Relaxed structures: Si5Ge3C2

Hydrostatic pressure was applied to Si5Ge3C2. The atoms and the lattice relaxed at each pressure.

Si5Ge3C2 (Cm), relaxed in PBEsol (GPAW):
{"group": "Cm", "cell": {"a": 12.03, "b": 3.561, "c": 8.858, "beta": 119.85}, "sites": [["C", "2a", 0.0926, 0.5, 0.6493], ["C", "2a", 0.4067, 0, 0.1074], ["Ge", "2a", 0.0114, 0, 0.5172], ["Ge", "2a", 0.1936, 0, 0.2768], ["Ge", "2a", 0.2788, 0.5, 0.7152], ["Si", "2a", 0.1025, 0.5, 0.8712], ["Si", "2a", 0.2275, 0, 0.036], ["Si", "2a", 0.2986, 0.5, 0.4638], ["Si", "2a", 0.4073, 0, 0.89], ["Si", "2a", 0.481, 0.5, 0.2232]]}

Si5Ge3C2 (Cm), at 3 GPa, relaxed in r2SCAN (VASP):
{"group": "Cm", "cell": {"a": 11.922, "b": 3.536, "c": 8.785, "beta": 119.85}, "sites": [["C", "2a", 0.0932, 0.5, 0.6498], ["C", "2a", 0.406, 0, 0.1064], ["Ge", "2a", 0.0108, 0, 0.5169], ["Ge", "2a", 0.1944, 0, 0.2785], ["Ge", "2a", 0.2797, 0.5, 0.7143], ["Si", "2a", 0.1026, 0.5, 0.8721], ["Si", "2a", 0.2266, 0, 0.0371], ["Si", "2a", 0.2983, 0.5, 0.4629], ["Si", "2a", 0.4061, 0, 0.8878], ["Si", "2a", 0.4823, 0.5, 0.2244]]}

Si5Ge3C2 (Cm), at 3 GPa, relaxed in PBEsol (GPAW):
{"group": "Cm", "cell": {"a": 11.943, "b": 3.523, "c": 8.791, "beta": 119.92}, "sites": [["C", "2a", 0.0927, 0.5, 0.8914], ["C", "2a", 0.4079, 0, 0.3517], ["Ge", "2a", 0.2213, 0, 0.2847], ["Ge", "2a", 0.307, 0.5, 0.7241], ["Ge", "2a", 0.4887, 0.5, 0.4835], ["Si", "2a", 0.0191, 0, 0.7764], ["Si", "2a", 0.0918, 0.5, 0.1089], ["Si", "2a", 0.2011, 0, 0.5357], ["Si", "2a", 0.2722, 0.5, 0.964], ["Si", "2a", 0.3982, 0, 0.1296]]}

Si5Ge3C2 (Cm), at 6 GPa, relaxed in r2SCAN (VASP):
{"group": "Cm", "cell": {"a": 11.842, "b": 3.505, "c": 8.723, "beta": 119.89}, "sites": [["C", "2a", 0.0928, 0.5, 0.6489], ["C", "2a", 0.4066, 0, 0.1075], ["Ge", "2a", 0.0108, 0, 0.5164], ["Ge", "2a", 0.1939, 0, 0.2778], ["Ge", "2a", 0.2796, 0.5, 0.7144], ["Si", "2a", 0.1021, 0.5, 0.8714], ["Si", "2a", 0.2268, 0, 0.0372], ["Si", "2a", 0.2985, 0.5, 0.4633], ["Si", "2a", 0.4068, 0, 0.8887], ["Si", "2a", 0.482, 0.5, 0.2245]]}

Si5Ge3C2 (Cm), at 6 GPa, relaxed in PBEsol (GPAW):
{"group": "Cm", "cell": {"a": 11.869, "b": 3.488, "c": 8.733, "beta": 119.99}, "sites": [["C", "2a", 0.0916, 0.5, 0.6474], ["C", "2a", 0.4079, 0, 0.1096], ["Ge", "2a", 0.0111, 0, 0.5159], ["Ge", "2a", 0.1925, 0, 0.275], ["Ge", "2a", 0.2785, 0.5, 0.7153], ["Si", "2a", 0.1011, 0.5, 0.8696], ["Si", "2a", 0.2281, 0, 0.036], ["Si", "2a", 0.2991, 0.5, 0.4649], ["Si", "2a", 0.4091, 0, 0.8922], ["Si", "2a", 0.4809, 0.5, 0.2239]]}

Si5Ge3C2 (Cm), at 9 GPa, relaxed in r2SCAN (VASP):
{"group": "Cm", "cell": {"a": 11.77, "b": 3.476, "c": 8.668, "beta": 119.94}, "sites": [["C", "2a", 0.0924, 0.5, 0.6481], ["C", "2a", 0.4071, 0, 0.1084], ["Ge", "2a", 0.0108, 0, 0.5159], ["Ge", "2a", 0.1935, 0, 0.2771], ["Ge", "2a", 0.2795, 0.5, 0.7144], ["Si", "2a", 0.1016, 0.5, 0.8708], ["Si", "2a", 0.2271, 0, 0.0373], ["Si", "2a", 0.2987, 0.5, 0.4637], ["Si", "2a", 0.4075, 0, 0.8896], ["Si", "2a", 0.4819, 0.5, 0.2246]]}

Si5Ge3C2 (Cm), at 9 GPa, relaxed in PBEsol (GPAW):
{"group": "Cm", "cell": {"a": 11.803, "b": 3.455, "c": 8.681, "beta": 120.05}, "sites": [["C", "2a", 0.0912, 0.5, 0.6467], ["C", "2a", 0.4083, 0, 0.1105], ["Ge", "2a", 0.011, 0, 0.5153], ["Ge", "2a", 0.1921, 0, 0.2741], ["Ge", "2a", 0.2782, 0.5, 0.7154], ["Si", "2a", 0.1005, 0.5, 0.8689], ["Si", "2a", 0.2284, 0, 0.036], ["Si", "2a", 0.2994, 0.5, 0.4655], ["Si", "2a", 0.4099, 0, 0.8932], ["Si", "2a", 0.481, 0.5, 0.2243]]}

Si5Ge3C2 (Cm), at 12 GPa, relaxed in r2SCAN (VASP):
{"group": "Cm", "cell": {"a": 11.706, "b": 3.449, "c": 8.62, "beta": 120.0}, "sites": [["C", "2a", 0.092, 0.5, 0.6474], ["C", "2a", 0.4076, 0, 0.1092], ["Ge", "2a", 0.0108, 0, 0.5155], ["Ge", "2a", 0.1931, 0, 0.2765], ["Ge", "2a", 0.2793, 0.5, 0.7144], ["Si", "2a", 0.1011, 0.5, 0.8702], ["Si", "2a", 0.2274, 0, 0.0374], ["Si", "2a", 0.299, 0.5, 0.4642], ["Si", "2a", 0.4081, 0, 0.8904], ["Si", "2a", 0.4818, 0.5, 0.2248]]}

Si5Ge3C2 (Cm), at 12 GPa, relaxed in PBEsol (GPAW):
{"group": "Cm", "cell": {"a": 11.745, "b": 3.423, "c": 8.635, "beta": 120.08}, "sites": [["C", "2a", 0.0909, 0.5, 0.6461], ["C", "2a", 0.4088, 0, 0.1113], ["Ge", "2a", 0.0107, 0, 0.5147], ["Ge", "2a", 0.1917, 0, 0.2732], ["Ge", "2a", 0.2779, 0.5, 0.7155], ["Si", "2a", 0.0998, 0.5, 0.8681], ["Si", "2a", 0.2287, 0, 0.036], ["Si", "2a", 0.2996, 0.5, 0.4662], ["Si", "2a", 0.4107, 0, 0.8943], ["Si", "2a", 0.4811, 0.5, 0.2247]]}
